Orthorhombic TiCo3CuAl from first principles

This crystal was built from TiCu4Al (Cmmm) by replacing 75% of the Cu by Ag in an ordered pattern, then replacing Ag by Co.

We optimised the atoms and lattice with plane-wave r2SCAN in VASP, keeping the symmetry. We then ran PBEsol+SOC (VASP) on the result. For comparison we relaxed it with PBEsol (VASP).

Computing times, on virtual CPUs of a shared Intel Xeon server
Method | k-points | One run
r2SCAN (VASP) | 10×10×9 | not given
r2SCAN (GPAW) | 10×10×9 | 8.4 min on 8 CPUs
PBEsol (VASP) | 10×10×9 | not given
PBEsol+SOC (VASP) | 10×10×9 | not given
One run is the wall time to compute the 6-atom cell from scratch, at fixed geometry with those k-points, plus any analysis of its bands, orbitals and charges, which differs between methods.

r2SCAN tends to overstate a metal's moments. The density of states is a broadened average over interpolated bands, and can be 20% or more from the value at the Fermi level itself. Bulk TiCo3CuAl was computed with parallel spins. At its relaxed geometry under PBEsol, the lower of two antiparallel starts ends within 15 meV per magnetic atom, so the true order is left open. That test may not hold for r2SCAN, which finds much larger moments. A review of the runs doubts the density of states and spin moment per atom from PBEsol+SOC (VASP), as the result may owe much to the strain of another method's geometry.

The crystal is orthorhombic (Amm2). Its primitive cell in fractional coordinates:
a, b, c = 4.749, 4.749, 4.152 Å; α, β, γ = 90°, 90°, 128.25°
Al 0.4965 0.5035 0.5
Ti 0.9956 0.0044 0
Co 0.6746 0.3254 0
Co 0.3338 0.6662 0
Co 0.8288 0.1712 0.5
Cu 0.1708 0.8292 0.5

At 0 K, the machine-learned potential MACE-MPA-0 finds no imaginary vibration in a supercell of 48 atoms.

Property | r2SCAN | PBEsol | PBEsol+SOC
Formation energy (eV/atom) | −0.237 | −0.207 | n/a
Spin moment per atom (μB) | 0.62 | 0.23 | 0.49
Volume per atom (Å³) | 12.25 | 11.65 | n/a
Density of states at E_F (states/eV per atom) | 0.79 | 0.97 | 1.20

It has no band gap in r2SCAN, and the states at the Fermi level are mainly Co d.